Relaxed structures: Na2InGaTe4

In Na2InGaTe4, every Te atom was replaced by S or Se. Each began in the structure of Na2InGaTe4, and the atoms and the lattice relaxed within its symmetry.

Na2InGaTe4 (Amm2), relaxed in LAK (VASP):
{"group": "Amm2", "cell": {"a": 4.479, "b": 8.981, "c": 14.843}, "sites": [["Ga", "2a", 0, 0, 0.4998], ["In", "2a", 0, 0, 0.0001], ["Na", "4e", 0.5, 0.2458, 0.7495], ["Te", "2b", 0.5, 0, 0.1171], ["Te", "2b", 0.5, 0, 0.6047], ["Te", "4d", 0, 0.2385, 0.3896]]}

Na2InGaS4 (Amm2), relaxed in PBEsol (VASP):
{"group": "Amm2", "cell": {"a": 3.838, "b": 7.695, "c": 13.294}, "sites": [["Ga", "2a", 0, 0, 0.4967], ["In", "2a", 0, 0, 0.0027], ["Na", "4e", 0.5, 0.2424, 0.75], ["S", "2b", 0.5, 0, 0.1166], ["S", "2b", 0.5, 0, 0.5963], ["S", "4d", 0, 0.2394, 0.3939]]}

Na2InGaS4 (Amm2), relaxed in r2SCAN (VASP):
{"group": "Amm2", "cell": {"a": 3.859, "b": 7.739, "c": 13.244}, "sites": [["Ga", "2a", 0, 0, 0.4965], ["In", "2a", 0, 0, 0.003], ["Na", "4e", 0.5, 0.2427, 0.7498], ["S", "2b", 0.5, 0, 0.117], ["S", "2b", 0.5, 0, 0.5965], ["S", "4d", 0, 0.2394, 0.3938]]}

Na2InGaS4 (Amm2), relaxed in LAK (VASP):
{"group": "Amm2", "cell": {"a": 3.888, "b": 7.795, "c": 13.178}, "sites": [["Ga", "2a", 0, 0, 0.494], ["In", "2a", 0, 0, 0.0053], ["Na", "4e", 0.5, 0.2387, 0.7497], ["S", "2b", 0.5, 0, 0.1206], ["S", "2b", 0.5, 0, 0.5956], ["S", "4d", 0, 0.2417, 0.3926]]}

Na2InGaSe4 (Amm2), relaxed in PBEsol (VASP):
{"group": "Amm2", "cell": {"a": 4.03, "b": 8.077, "c": 13.919}, "sites": [["Ga", "2a", 0, 0, 0.4971], ["In", "2a", 0, 0, 0.0025], ["Na", "4e", 0.5, 0.242, 0.7499], ["Se", "2b", 0.5, 0, 0.1173], ["Se", "2b", 0.5, 0, 0.5986], ["Se", "4d", 0, 0.24, 0.3924]]}

Na2InGaSe4 (Amm2), relaxed in r2SCAN (VASP):
{"group": "Amm2", "cell": {"a": 4.05, "b": 8.119, "c": 13.857}, "sites": [["Ga", "2a", 0, 0, 0.4967], ["In", "2a", 0, 0, 0.0028], ["Na", "4e", 0.5, 0.2421, 0.7499], ["Se", "2b", 0.5, 0, 0.1179], ["Se", "2b", 0.5, 0, 0.5985], ["Se", "4d", 0, 0.2402, 0.3922]]}

Na2InGaSe4 (Amm2), relaxed in LAK (VASP):
{"group": "Amm2", "cell": {"a": 4.097, "b": 8.222, "c": 13.803}, "sites": [["Ga", "2a", 0, 0, 0.4949], ["In", "2a", 0, 0, 0.0047], ["Na", "4e", 0.5, 0.2398, 0.7493], ["Se", "2b", 0.5, 0, 0.1212], ["Se", "2b", 0.5, 0, 0.5987], ["Se", "4d", 0, 0.242, 0.391]]}
